Relaxed structures: W3Ag

In W3Ag, every Ag atom was replaced by Cu or Pt. Each began in the structure of W3Ag, and the atoms and the lattice relaxed within its symmetry.

W3Cu (P2/m), relaxed in PBE (VASP):
{"group": "P2/m", "cell": {"a": 5.222, "b": 4.392, "c": 5.464, "beta": 102.28}, "sites": [["Cu", "2n", 0.2615, 0.5, 0.8685], ["W", "1a", 0, 0, 0], ["W", "1c", 0, 0, 0.5], ["W", "2m", 0.4921, 0, 0.2462], ["W", "2n", 0.2504, 0.5, 0.3647]]}

W3Pt (P2/m), unstable to distortion according to a learned potential, relaxed in PBE (VASP):
{"group": "P2/m", "cell": {"a": 5.396, "b": 4.433, "c": 5.553, "beta": 104.24}, "sites": [["Pt", "2n", 0.256, 0.5, 0.8328], ["W", "1a", 0, 0, 0], ["W", "1c", 0, 0, 0.5], ["W", "2m", 0.4886, 0, 0.2481], ["W", "2n", 0.252, 0.5, 0.3433]]}

W3Cu (P2/m), held on the lattice of W3Ag, relaxed in PBE (VASP):
{"group": "P2/m", "cell": {"a": 5.353, "b": 4.501, "c": 5.606, "beta": 103.14}, "sites": [["Cu", "2n", 0.2563, 0.5, 0.8683], ["W", "1a", 0, 0, 0], ["W", "1c", 0, 0, 0.5], ["W", "2m", 0.4894, 0, 0.2448], ["W", "2n", 0.2579, 0.5, 0.3693]]}
